Relaxed structures: GeSiO4

A uniaxial stress strained GeSiO4 along [001]. Positive strain is tensile. Indices refer to the conventional cell of the ordered crystal (Fdd2). The atoms and the rest of the lattice relaxed, so that the only stress is the imposed one.

GeSiO4 (Fdd2), unstable to distortion according to a learned potential, relaxed in r2SCAN (VASP):
{"group": "Fdd2", "cell": {"a": 4.863, "b": 9.765, "c": 15.165}, "sites": [["Ge", "8a", 0, 0, 0.6879], ["O", "16b", 0.0122, 0.318, 0.502], ["O", "16b", 0.12, 0.1306, 0.6224], ["Si", "8a", 0, 0, 0.3133]]}

GeSiO4 (Fdd2), unstable to distortion according to a learned potential, relaxed in PBEsol (Quantum ESPRESSO):
{"group": "Fdd2", "cell": {"a": 4.871, "b": 9.814, "c": 15.187}, "sites": [["Ge", "8a", 0, 0, 0.6881], ["O", "16b", 0.0122, 0.3192, 0.502], ["O", "16b", 0.1188, 0.1306, 0.6223], ["Si", "8a", 0, 0, 0.3133]]}

GeSiO4 (Fdd2), unstable to distortion according to a learned potential, relaxed in vdW-DF-cx (SIESTA):
{"group": "Fdd2", "cell": {"a": 4.858, "b": 9.832, "c": 15.224}, "sites": [["Ge", "8a", 0, 0, 0.6905], ["O", "16b", 0.0172, 0.3267, 0.5017], ["O", "16b", 0.0973, 0.1336, 0.6211], ["Si", "8a", 0, 0, 0.3139]]}

GeSiO4 (Fdd2), -1.5% uniaxial strain along [001], relaxed in r2SCAN (VASP):
{"group": "Fdd2", "cell": {"a": 4.896, "b": 9.823, "c": 14.938}, "sites": [["Ge", "8a", 0, 0, 0.6879], ["O", "16b", 0.0126, 0.318, 0.5018], ["O", "16b", 0.12, 0.1309, 0.6226], ["Si", "8a", 0, 0, 0.3133]]}

GeSiO4 (Fdd2), -1.5% uniaxial strain along [001], relaxed in PBEsol (Quantum ESPRESSO):
{"group": "Fdd2", "cell": {"a": 4.904, "b": 9.87, "c": 14.959}, "sites": [["Ge", "8a", 0, 0, 0.3118], ["O", "16b", 0.0127, 0.1808, 0.9983], ["O", "16b", 0.1185, 0.3691, 0.8775], ["Si", "8a", 0, 0, 0.6867]]}

GeSiO4 (Fdd2), -1.5% uniaxial strain along [001], relaxed in vdW-DF-cx (SIESTA):
{"group": "Fdd2", "cell": {"a": 4.899, "b": 9.885, "c": 14.997}, "sites": [["Ge", "8a", 0, 0, 0.6908], ["O", "16b", 0.0177, 0.3265, 0.5015], ["O", "16b", 0.0982, 0.1335, 0.6212], ["Si", "8a", 0, 0, 0.3139]]}

GeSiO4 (Fdd2), +1.5% uniaxial strain along [001], relaxed in r2SCAN (VASP):
{"group": "Fdd2", "cell": {"a": 4.83, "b": 9.708, "c": 15.393}, "sites": [["Ge", "8a", 0, 0, 0.6878], ["O", "16b", 0.0116, 0.318, 0.5022], ["O", "16b", 0.1202, 0.1303, 0.6222], ["Si", "8a", 0, 0, 0.3133]]}

GeSiO4 (Fdd2), +1.5% uniaxial strain along [001], relaxed in PBEsol (Quantum ESPRESSO):
{"group": "Fdd2", "cell": {"a": 4.837, "b": 9.758, "c": 15.415}, "sites": [["Ge", "8a", 0, 0, 0.688], ["O", "16b", 0.0116, 0.3193, 0.5022], ["O", "16b", 0.119, 0.1303, 0.6222], ["Si", "8a", 0, 0, 0.3133]]}

GeSiO4 (Fdd2), +1.5% uniaxial strain along [001], relaxed in vdW-DF-cx (SIESTA):
{"group": "Fdd2", "cell": {"a": 4.818, "b": 9.785, "c": 15.453}, "sites": [["Ge", "8a", 0, 0, 0.6902], ["O", "16b", 0.0165, 0.3269, 0.502], ["O", "16b", 0.097, 0.1335, 0.621], ["Si", "8a", 0, 0, 0.3138]]}

GeSiO4 (Fdd2), +3% uniaxial strain along [001], relaxed in r2SCAN (VASP):
{"group": "Fdd2", "cell": {"a": 4.795, "b": 9.656, "c": 15.621}, "sites": [["Ge", "8a", 0, 0, 0.6877], ["O", "16b", 0.011, 0.318, 0.5024], ["O", "16b", 0.1206, 0.1301, 0.6221], ["Si", "8a", 0, 0, 0.3133]]}

GeSiO4 (Fdd2), +3% uniaxial strain along [001], relaxed in PBEsol (Quantum ESPRESSO):
{"group": "Fdd2", "cell": {"a": 4.803, "b": 9.702, "c": 15.642}, "sites": [["Ge", "8a", 0, 0, 0.3121], ["O", "16b", 0.0111, 0.1807, 0.9976], ["O", "16b", 0.1192, 0.3699, 0.878], ["Si", "8a", 0, 0, 0.6867]]}

GeSiO4 (Fdd2), +3% uniaxial strain along [001], relaxed in vdW-DF-cx (SIESTA):
{"group": "Fdd2", "cell": {"a": 4.776, "b": 9.735, "c": 15.682}, "sites": [["Ge", "8a", 0, 0, 0.6899], ["O", "16b", 0.0159, 0.3271, 0.5022], ["O", "16b", 0.096, 0.1336, 0.6209], ["Si", "8a", 0, 0, 0.3138]]}

GeSiO4 (Fdd2), +3% uniaxial strain along [001], other dimensions held, relaxed in r2SCAN (VASP):
{"group": "Fdd2", "cell": {"a": 4.863, "b": 9.765, "c": 15.621}, "sites": [["Ge", "8a", 0, 0, 0.6872], ["O", "16b", 0.0104, 0.3146, 0.5024], ["O", "16b", 0.124, 0.1297, 0.6222], ["Si", "8a", 0, 0, 0.3135]]}

GeSiO4 (Fdd2), +3% uniaxial strain along [001], other dimensions held, relaxed in PBEsol (Quantum ESPRESSO):
{"group": "Fdd2", "cell": {"a": 4.871, "b": 9.814, "c": 15.642}, "sites": [["Ge", "8a", 0, 0, 0.6874], ["O", "16b", 0.0105, 0.3159, 0.5024], ["O", "16b", 0.1231, 0.1296, 0.6222], ["Si", "8a", 0, 0, 0.3134]]}

GeSiO4 (Fdd2), +3% uniaxial strain along [001], other dimensions held, relaxed in vdW-DF-cx (SIESTA):
{"group": "Fdd2", "cell": {"a": 4.857, "b": 9.833, "c": 15.682}, "sites": [["Ge", "8a", 0, 0, 0.6895], ["O", "16b", 0.0145, 0.3238, 0.5022], ["O", "16b", 0.1061, 0.132, 0.6213], ["Si", "8a", 0, 0, 0.3136]]}
